Hexagonal TaSbN2 from first principles

The starting structure is that of TaN (P-62m), with half of the Ta replaced by Sb in one ordered arrangement.

Method
The geometry is from PBEsol (our DFT code, 420 eV cutoff) under symmetry constraints. Values from the machine-learned potential PET-MAD-S 1.6 follow a separate relaxation.

Computing times, on virtual CPUs of a shared Intel Xeon (Granite Rapids) server
Method | k-points | One run
PBEsol (our DFT code) | 6×6×4 | 84 s on 1 CPU
r2SCAN (VASP) | 6×6×4 | not given
PET-MAD-S 1.6 | n/a | under 1 s on 1 CPU
One run is the wall time to compute the 12-atom cell from scratch, at fixed geometry with those k-points, plus any analysis of its bands, orbitals and charges, which differs between methods.

A machine-learned potential finds that this structure, once disturbed, distorts and gains at least 107 meV per atom. The density of states is a broadened average over interpolated bands, and can be 20% or more from the value at the Fermi level itself.

Structure
data_TaSbN2
_symmetry_space_group_name_H-M 'P-6'
_symmetry_Int_Tables_number 174
_cell_length_a 5.456
_cell_length_b 5.456
_cell_length_c 6.932
_cell_angle_alpha 90
_cell_angle_beta 90
_cell_angle_gamma 120
loop_
_atom_site_label
_atom_site_fract_x
_atom_site_fract_y
_atom_site_fract_z
N1 0.3561 0.052 0.3094
Sb1 0.3333 0.6667 0
Sb2 0.6667 0.3333 0
Sb3 0.3333 0.6667 0.5
Ta1 0 0 0.2188
Ta2 0.6667 0.3333 0.5

Stability
At 0 K, PET-MAD-S 1.6 finds it unstable, with imaginary vibration at the zone centre (down to 141i cm⁻¹).

Properties
Property | Method and value
Formation energy (eV/atom) | PBEsol gives −0.075, PET-MAD-S 1.6 gives −0.094
Volume per atom (Å³) | PBEsol gives 14.90, PET-MAD-S 1.6 gives 15.01
Density of states within 0.4 eV of E_F (states/eV per atom) | PBEsol gives 0.32

It has no band gap in PBEsol, and the states at the Fermi level are mainly Sb p, Ta d and N p.